Relaxed structures: MgAg2SiSSe3

In MgAg2SiSSe3, one Se atom in 12 (site 1 of 2) was replaced by Cl or Br. All runs used one cell of 32 atoms, in which the atoms and the lattice relaxed.

Cl substituting for Se (site 1 of 2) in MgAg2SiSSe3 (Cm), 1 in 12, spin-polarized, relaxed in HSE06:
32
Lattice="0 8.04 0 -8.0917 -4.02 5.9401 8.2802 -4.02 6.0976" pbc="T T T"
Ag 0.029 1.89 0.054
Ag 0.029 6.15 0.054
Se 0.342 4.02 1.637
S -0.255 0 1.737
Mg 1.901 0 2.91
Mg -2.024 4.02 2.891
Si -1.994 0 2.962
Si 2.201 4.02 2.99
Se 2.189 -2.173 4.332
Se -1.994 -1.843 4.329
Se -1.994 1.843 4.329
Se 2.189 2.173 4.332
Ag -4.145 -1.69 5.864
Ag -4.145 1.69 5.864
Ag 0.1 -2.118 5.961
Ag 4.24 -1.878 6.02
Ag 4.24 1.878 6.02
Ag 0.1 2.118 5.961
Cl -4.513 -4.02 7.245
Se 4.5 -4.02 7.637
Se 0.427 0 7.557
S 0.065 -4.02 7.663
S -4.099 0 7.728
S 4.055 0 7.748
Mg 2.214 -4.02 8.876
Mg -1.834 0 8.919
Si 2.265 0 8.934
Si -1.649 -4.02 8.961
Se 2.165 -6.196 10.273
Se -1.762 -5.863 10.328
Se -1.762 -2.177 10.328
Se 2.165 -1.844 10.273

Cl substituting for Se (site 1 of 2) in MgAg2SiSSe3 (Cm), 1 in 12, spin-polarized, relaxed in PBEsol:
32
Lattice="0 8.0212 0 -8.0721 -4.0106 5.7633 8.2451 -4.0106 5.8955" pbc="T T T"
Ag 0.006 1.865 0.075
Ag 0.006 6.156 0.075
Se 0.345 4.011 1.527
S -0.233 0 1.664
Mg 1.946 0 2.802
Mg -1.998 4.011 2.775
Si -1.991 0 2.884
Si 2.197 4.011 2.901
Se 2.179 -2.157 4.246
Se -1.995 -1.855 4.244
Se -1.995 1.855 4.244
Se 2.179 2.157 4.246
Ag -4.153 -1.649 5.662
Ag -4.153 1.649 5.662
Ag 0.084 -2.131 5.776
Ag 4.227 -1.86 5.838
Ag 4.227 1.86 5.838
Ag 0.084 2.131 5.776
Cl -4.39 -4.011 6.999
Se 4.475 -4.011 7.337
Se 0.412 0 7.258
S 0.024 -4.011 7.375
S -4.076 0 7.464
S 4.04 0 7.467
Si -1.73 -4.011 8.646
Mg 2.186 -4.011 8.565
Mg -1.824 0 8.641
Si 2.241 0 8.652
Se 2.117 -6.168 9.991
Se -1.777 -5.849 10.046
Se -1.777 -2.173 10.046
Se 2.117 -1.853 9.991

Cl substituting for Se (site 1 of 2) in MgAg2SiSSe3 (Cm), 1 in 12, spin-polarized, relaxed in r2SCAN:
32
Lattice="0 8.0012 0 -8.0575 -4.0006 5.928 8.251 -4.0006 6.0931" pbc="T T T"
Ag 0.034 1.845 0.062
Ag 0.034 6.156 0.062
Se 0.362 4.001 1.615
S -0.234 0 1.756
Mg 1.933 0 2.906
Mg -1.987 4.001 2.877
Si -1.989 0 2.963
Si 2.202 4.001 2.999
Se 2.181 -2.154 4.346
Se -2.002 -1.843 4.333
Se -2.002 1.843 4.333
Se 2.181 2.154 4.346
Ag -4.158 -1.617 5.849
Ag -4.158 1.617 5.849
Ag 0.075 -2.127 5.944
Ag 0.075 2.127 5.944
Ag 4.222 -1.842 6.017
Ag 4.222 1.842 6.017
Cl -4.497 -4.001 7.175
Se 0.441 0 7.52
S 0.049 -4.001 7.644
Se 4.494 -4.001 7.606
S -4.053 0 7.738
S 4.063 0 7.744
Mg 2.209 -4.001 8.837
Mg -1.793 0 8.907
Si 2.265 0 8.92
Si -1.655 -4.001 8.959
Se 2.152 -6.153 10.258
Se -1.747 -5.842 10.333
Se -1.747 -2.16 10.333
Se 2.152 -1.848 10.258

Br substituting for Se (site 1 of 2) in MgAg2SiSSe3 (Cm), 1 in 12, spin-polarized, relaxed in HSE06:
32
Lattice="0 8.0549 0 -8.0944 -4.0275 5.9586 8.281 -4.0275 6.1143" pbc="T T T"
Ag 0.051 1.899 0.06
Ag 0.051 6.156 0.06
Se 0.342 4.027 1.648
S -0.25 0 1.733
Mg -2.034 4.027 2.895
Si -1.995 0 2.952
Mg 1.853 0 2.984
Si 2.195 4.027 3.007
Se -1.994 -1.839 4.323
Se -1.994 1.839 4.323
Se 2.176 -2.188 4.365
Se 2.176 2.188 4.365
Ag -4.152 -1.621 5.837
Ag -4.152 1.621 5.837
Ag 0.078 -2.123 5.991
Ag 4.246 -1.88 6.032
Ag 4.246 1.88 6.032
Ag 0.078 2.123 5.991
Br -4.398 -4.027 7.269
Se 4.499 -4.027 7.646
Se 0.416 0 7.58
S 0.045 -4.027 7.689
S -4.103 0 7.771
S 4.05 0 7.762
Mg 2.205 -4.027 8.877
Si -1.658 -4.027 9.009
Mg -1.835 0 8.968
Si 2.261 0 8.951
Se 2.158 -6.202 10.28
Se 2.158 -1.853 10.28
Se -1.75 -5.876 10.377
Se -1.75 -2.179 10.377

Br substituting for Se (site 1 of 2) in MgAg2SiSSe3 (Cm), 1 in 12, spin-polarized, relaxed in PBEsol:
32
Lattice="0 8.0392 0 -8.0784 -4.0196 5.7818 8.2473 -4.0196 5.909" pbc="T T T"
Ag 0.018 1.875 0.08
Ag 0.018 6.164 0.08
Se 0.347 4.02 1.535
S -0.222 0 1.66
Mg -2.002 4.02 2.78
Si -1.987 0 2.874
Mg 1.901 0 2.88
Si 2.192 4.02 2.919
Se -1.999 -1.851 4.238
Se -1.999 1.851 4.238
Se 2.167 -2.175 4.28
Se 2.167 2.175 4.28
Ag -4.172 -1.568 5.629
Ag -4.172 1.568 5.629
Ag 0.057 -2.131 5.802
Ag 0.057 2.131 5.802
Ag 4.228 -1.862 5.852
Ag 4.228 1.862 5.852
Br -4.269 -4.02 7.023
Se 4.48 -4.02 7.343
Se 0.404 0 7.28
S 0.009 -4.02 7.394
S -4.08 0 7.509
S 4.039 0 7.481
Mg 2.184 -4.02 8.564
Si -1.731 -4.02 8.689
Mg -1.822 0 8.686
Si 2.242 0 8.667
Se 2.103 -6.176 9.997
Se 2.103 -1.863 9.997
Se -1.775 -5.863 10.088
Se -1.775 -2.176 10.088

Br substituting for Se (site 1 of 2) in MgAg2SiSSe3 (Cm), 1 in 12, spin-polarized, relaxed in r2SCAN:
32
Lattice="0 8.0175 0 -8.0672 -4.0088 5.9408 8.26 -4.0088 6.1052" pbc="T T T"
Ag 0.052 1.857 0.067
Ag 0.052 6.16 0.067
Se 0.363 4.009 1.627
S -0.227 0 1.751
Si -1.987 0 2.949
Mg -1.997 4.009 2.879
Mg 1.888 0 2.982
Si 2.197 4.009 3.018
Se -2.008 -1.84 4.324
Se -2.008 1.84 4.324
Se 2.166 -2.171 4.382
Se 2.166 2.171 4.382
Ag -4.177 -1.541 5.817
Ag -4.177 1.541 5.817
Ag 0.042 -2.131 5.968
Ag 4.231 -1.84 6.02
Ag 4.231 1.84 6.02
Ag 0.042 2.131 5.968
Br -4.383 -4.009 7.199
Se 0.432 0 7.536
Se 4.506 -4.009 7.605
S 0.048 -4.009 7.663
S -4.062 0 7.779
S 4.063 0 7.752
Mg 2.217 -4.009 8.831
Mg -1.793 0 8.946
Si 2.265 0 8.928
Si -1.649 -4.009 8.992
Se 2.146 -6.161 10.256
Se 2.146 -1.857 10.256
Se -1.737 -5.854 10.369
Se -1.737 -2.164 10.369
